Relaxed structures: Pd3Ag8

Films of Pd3Ag8 were cut with (001) or (100) faces. Each has the bulk's composition, and bare surfaces. Indices refer to the conventional cell of the ordered crystal (C2/m). On the cubic axes of the simpler crystal in which Pd and Ag aren't told apart, (001) is of the type {210} and (100) is of the type {510}. The in-plane lattice was held at the bulk's, and all atoms relaxed.

Pd3Ag8 (C2/m), relaxed in PBEsol (Quantum ESPRESSO):
{"group": "C2/m", "cell": {"a": 8.958, "b": 4.004, "c": 10.171, "beta": 105.15}, "sites": [["Ag", "4i", 0.046, 0.5, 0.8176], ["Ag", "4i", 0.1354, 0.5, 0.4551], ["Ag", "4i", 0.1813, 0, 0.2731], ["Ag", "4i", 0.2272, 0.5, 0.0912], ["Pd", "2a", 0, 0, 0], ["Pd", "4i", 0.0907, 0, 0.635]]}

The (001) surface of Pd3Ag8 (C2/m), 9.8 Å film, relaxed in r2SCAN (VASP):
11
Lattice="4.049 0 0 -2.0245 4.5297 0 0 0 21.9443" pbc="T T F"
Ag 2.024 2.64 6.514
Pd 0 0.892 7.397
Ag 0 3.646 8.167
Ag 2.024 1.816 9.172
Ag 2.024 4.525 10.071
Pd 0 2.739 10.972
Ag 2.024 0.952 11.873
Ag 2.024 3.661 12.772
Ag 0 1.831 13.777
Pd 2.024 0.056 14.547
Ag 2.024 2.838 15.431

The (001) surface of Pd3Ag8 (C2/m), 9.8 Å film, relaxed in PBEsol (Quantum ESPRESSO):
11
Lattice="4.004 0 0 -2.002 4.4786 0 0 0 21.9443" pbc="T T F"
Ag 2.002 2.633 6.561
Pd 0 0.892 7.429
Ag 0 3.612 8.208
Ag 2.002 1.801 9.19
Ag 0 0 10.08
Pd 0 2.708 10.972
Ag 2.002 0.937 11.864
Ag 2.002 3.615 12.755
Ag 0 1.803 13.737
Pd 2.002 0.045 14.516
Ag 2.002 2.783 15.383

The (100) surface of Pd3Ag8 (C2/m), 8.6 Å film, relaxed in r2SCAN (VASP):
22
Lattice="10.2884 0 0 0 4.049 0 0 0 21.205" pbc="T T F"
Ag 1.613 0 6.586
Ag 3.587 2.024 6.913
Ag 5.596 0 7.254
Pd 7.481 2.024 7.722
Ag 9.442 0 7.926
Pd 1.162 2.024 8.418
Ag 3.208 0 8.867
Pd 5.163 2.024 9.23
Ag 7.117 0 9.609
Ag 9.105 2.024 9.964
Ag 0.785 0 10.363
Ag 2.788 2.024 10.842
Ag 4.756 0 11.241
Ag 6.744 2.024 11.596
Pd 8.699 0 11.975
Ag 0.365 2.024 12.338
Pd 2.411 0 12.787
Ag 4.42 2.024 13.279
Pd 6.381 0 13.483
Ag 8.265 2.024 13.951
Ag 10.274 0 14.292
Ag 1.96 2.024 14.619

The (100) surface of Pd3Ag8 (C2/m), 8.6 Å film, relaxed in PBEsol (Quantum ESPRESSO):
22
Lattice="10.1727 0 0 0 4.004 0 0 0 21.205" pbc="T T F"
Ag 1.596 0 6.616
Ag 3.548 2.002 6.945
Ag 5.528 0 7.288
Pd 7.398 2.002 7.748
Ag 9.341 0 7.963
Pd 1.152 2.002 8.441
Ag 3.168 0 8.879
Pd 5.106 2.002 9.244
Ag 7.04 0 9.62
Ag 9.003 2.002 9.977
Ag 0.777 0 10.369
Ag 2.755 2.002 10.836
Ag 4.702 0 11.228
Ag 6.665 2.002 11.585
Pd 8.6 0 11.961
Ag 0.365 2.002 12.326
Pd 2.381 0 12.764
Ag 4.364 2.002 13.242
Pd 6.307 0 13.457
Ag 8.178 2.002 13.917
Ag 10.158 0 14.26
Ag 1.937 2.002 14.589
